Relaxed structures: Zn2Si2PSb2As

The P and Sb atoms of Zn2Si2PSb2As were arranged in different patterns on the sites that they share. All patterns used one cell of 16 atoms with 6 of these sites, and the atoms and the lattice relaxed.

Zn2Si2PSb2As (P1), relaxed in HSE06 (VASP):
16
Lattice="-2.9165 -6.3339 -0.0153 2.9165 -3.7749 5.129 -5.8361 2.5604 5.1471" pbc="T T T"
Zn -2.922 -4.552 0.757
Sb -1.4 -2.518 1.297
P -4.468 -5.054 2.559
Si -5.749 -3.276 3.228
Si 0.086 -3.277 3.227
Sb -1.4 -7.591 3.815
Sb -4.318 -1.256 3.832
Zn -2.919 -5.557 4.36
As -7.125 -3.773 5.131
As -1.29 -3.773 5.13
Zn -2.923 -1.993 5.902
Sb -4.318 -6.292 6.428
Si -5.749 -4.272 7.034
Si 0.086 -4.273 7.032
P -4.469 -2.494 7.704
Zn -2.921 -2.997 9.506

Zn2Si2PSb2As (P1), relaxed in PBEsol (VASP):
16
Lattice="-2.8942 -6.3205 -0.0042 2.8938 -3.7757 5.1111 -5.7926 2.5465 5.1196" pbc="T T T"
Zn -2.902 -4.554 0.771
Sb -1.389 -2.53 1.268
Si -2.806 -0.503 1.899
P -4.405 -5.047 2.556
Si -5.702 -3.272 3.217
Si 0.088 -3.273 3.215
Sb -1.389 -7.566 3.839
Sb -4.285 -1.245 3.846
Zn -2.902 -5.54 4.339
As -7.102 -3.774 5.115
As -1.311 -3.775 5.113
Zn -2.904 -2.008 5.888
Sb -4.285 -6.305 6.381
Si -5.703 -4.278 7.012
P -4.407 -2.502 7.673
Zn -2.904 -2.995 9.456

Zn2Si2PSb2As (P1), relaxed in r2SCAN (VASP):
16
Lattice="-2.9065 -6.338 -0.0094 2.9066 -3.7822 5.1276 -5.818 2.5581 5.1414" pbc="T T T"
Zn -2.912 -4.558 0.765
Sb -1.396 -2.528 1.286
P -4.435 -5.058 2.561
Si -5.727 -3.281 3.23
Si 0.089 -3.282 3.228
Sb -1.393 -7.59 3.834
Sb -4.302 -1.251 3.846
Zn -2.917 -5.566 4.356
As -7.12 -3.781 5.13
As -1.305 -3.782 5.128
Zn -2.915 -2.001 5.904
Sb -4.305 -6.309 6.416
Si -5.729 -4.277 7.031
Si 0.087 -4.278 7.029
P -4.437 -2.501 7.7
Zn -2.92 -3.009 9.496

Zn2Si2PSb2As (P1), P1 order with 67% unlike pairs, relaxed in HSE06 (VASP):
16
Lattice="-2.9443 -6.3803 -0.0852 2.8394 -3.6985 5.0653 -5.79 2.5888 5.2035" pbc="T T T"
Zn -2.678 -4.405 0.611
P -1.446 -2.486 1.336
Sb -4.398 -5.086 2.491
Si -0.171 -3.118 3.113
Sb -1.492 -7.605 3.675
Sb -4.334 -1.272 3.786
Zn -2.964 -5.609 4.621
Zn -5.806 0.725 4.733
As -7.183 -3.789 5.086
As -1.397 -3.742 5.059
Zn -2.681 -1.77 5.788
P -4.393 -6.231 6.428
Si 0.011 -4.424 6.845
Si -5.776 -4.47 6.872
Sb -4.401 -2.45 7.668
Si -3.118 -6.863 8.204

Zn2Si2PSb2As (P1), P1 order with 67% unlike pairs, relaxed in PBEsol (VASP):
16
Lattice="-2.925 -6.3571 -0.0747 2.8264 -3.6958 5.0494 -5.758 2.5741 5.1746" pbc="T T T"
Zn -2.653 -4.383 0.615
P -1.434 -2.491 1.31
Sb -4.34 -5.072 2.487
Si -0.171 -3.115 3.101
Sb -1.478 -7.574 3.696
Sb -4.308 -1.26 3.796
Zn -2.949 -5.597 4.616
Zn -5.779 0.716 4.716
As -1.418 -3.737 5.043
As -7.172 -3.78 5.068
Zn -2.656 -1.765 5.764
P -4.362 -6.231 6.384
Si -5.741 -4.466 6.842
Si 0.014 -4.423 6.816
Sb -4.343 -2.454 7.637
Si -3.1 -6.855 8.176

Zn2Si2PSb2As (P1), P1 order with 67% unlike pairs, relaxed in r2SCAN (VASP):
16
Lattice="-2.9341 -6.3759 -0.0766 2.8404 -3.7078 5.068 -5.7803 2.585 5.1922" pbc="T T T"
Zn -2.671 -4.397 0.618
P -1.436 -2.494 1.323
Sb -4.369 -5.084 2.498
Si -0.173 -3.122 3.115
Sb -1.477 -7.602 3.697
Sb -4.32 -1.267 3.797
Zn -2.952 -5.614 4.623
Zn -5.795 0.72 4.724
As -7.184 -3.788 5.088
As -1.407 -3.746 5.064
Zn -2.674 -1.771 5.787
P -4.373 -6.244 6.414
Si 0.02 -4.437 6.839
Si -5.757 -4.478 6.863
Sb -4.372 -2.457 7.667
Si -3.11 -6.871 8.206

Zn2Si2PSb2As (P1), P1 order with 50% unlike pairs, relaxed in PBEsol (VASP):
16
Lattice="-2.9117 -6.3313 -0.0431 2.8674 -3.7307 5.0827 -5.7864 2.5635 5.1524" pbc="T T T"
Zn -2.751 -4.594 0.59
Sb -1.371 -2.543 1.18
Sb -4.344 -5.039 2.565
Si 0.031 -3.3 3.174
Sb -1.424 -7.591 3.762
Sb -4.322 -1.215 3.844
Zn -2.942 -5.627 4.692
As -7.087 -3.821 5.075
As -1.41 -3.718 5.091
Zn -2.804 -1.765 5.919
P -4.364 -6.2 6.495
Si -0.038 -4.362 6.914
Si -5.656 -4.344 6.945
P -4.415 -2.474 7.612
Si -3.03 -6.822 8.239
Zn -2.916 -2.902 9.395

Zn2Si2PSb2As (P1), P1 order with 50% unlike pairs, relaxed in r2SCAN (VASP):
16
Lattice="-2.9228 -6.3522 -0.0453 2.8776 -3.741 5.0983 -5.8092 2.5739 5.1721" pbc="T T T"
Zn -2.756 -4.596 0.596
Sb -1.374 -2.542 1.202
Sb -4.376 -5.051 2.566
Si 0.037 -3.318 3.187
Sb -1.425 -7.625 3.764
Sb -4.344 -1.219 3.842
Zn -2.961 -5.656 4.695
As -7.105 -3.818 5.095
As -1.403 -3.74 5.102
Zn -2.821 -1.771 5.925
P -4.383 -6.213 6.524
Si -0.043 -4.37 6.932
Si -5.678 -4.355 6.967
P -4.439 -2.484 7.644
Si -3.048 -6.84 8.267
Zn -2.922 -2.908 9.443
